ZrTa4C5 (Immm)

The starting structure is that of TaC (Fm-3m), with 1/5 of the Ta replaced by Zr in one ordered arrangement.

Method
PBE: plane-wave DFT (VASP), gave the structure
MACE-MPA-0: machine-learned potential, relaxed for itself

Computing times, on virtual CPUs of a shared server
Method | k-points | One run
PBE (VASP) | 10×10×10 | 8.4 min on 2 CPUs
MACE-MPA-0 | n/a | under 1 s on 1 CPU
One run is the wall time to compute the 10-atom cell from scratch, at fixed geometry with those k-points, plus any analysis of its bands, orbitals and charges, which differs between methods.

The density of states is a broadened average over interpolated bands, and can be 20% or more from the value at the Fermi level itself. The formation energy's elemental references include diamond-cubic C.

Structure
The crystal is orthorhombic (Immm). Its primitive cell in POSCAR format:
ZrTa4C5
1.0
-3.1931 0 0
0 4.5236 0
1.5965 -2.2618 -7.9886
C Zr Ta
5 1 4
Direct
0.8002 0.3002 0.6004
0.1998 0.6998 0.3996
0.6041 0.1041 0.2082
0 0.5 0
0.3959 0.8959 0.7918
0 0 0
0.7982 0.7982 0.5964
0.2018 0.2018 0.4036
0.6015 0.6015 0.2029
0.3985 0.3985 0.7971

Stability
At 0 K, MACE-MPA-0 finds no imaginary vibration in a supercell of 80 atoms.

Properties
Property | Method and value
Formation energy (eV/atom) | PBE gives −0.714, MACE-MPA-0 gives −0.715
Volume per atom (Å³) | PBE gives 11.54, MACE-MPA-0 gives 11.49
Bulk modulus (GPa) | MACE-MPA-0 gives 360
Density of states at E_F (states/eV per atom) | PBE gives 0.28

It has no band gap in PBE, and the states at the Fermi level are mainly Ta d and C p.